Relaxed structures: TaSnSe4

In a sheet of TaSnSe4, every Se atom was replaced by S or Te. Each began in the structure of TaSnSe4, and the atoms and the in-plane lattice relaxed within its symmetry.

A sheet of TaSnS4, relaxed in PBE:
6
Lattice="6.5274 0 0 0 3.5679 0 0 0 15.9858" pbc="T T F"
S 1.994 0 6.553
S 5.516 1.784 6.567
Ta 0 0 7.993
Sn 3.264 1.784 7.993
S 4.533 0 9.433
S 1.011 1.784 9.419

A sheet of TaSnTe4, relaxed in PBE:
6
Lattice="7.4453 0 0 0 3.8042 0 0 0 16.4203" pbc="T T F"
Te 2.182 0 6.465
Te 6.263 1.902 6.499
Ta 0 0 8.21
Sn 3.723 1.902 8.21
Te 1.183 1.902 9.922
Te 5.263 0 9.955

A sheet of TaSnS4, held on the lattice of TaSnSe4, relaxed in PBE:
6
Lattice="6.8281 0 0 0 3.6831 0 0 0 16.1373" pbc="T T F"
S 2.052 0 6.696
S 5.803 1.842 6.693
Ta 0 0 8.069
Sn 3.414 1.842 8.069
S 4.776 0 9.441
S 1.025 1.842 9.445
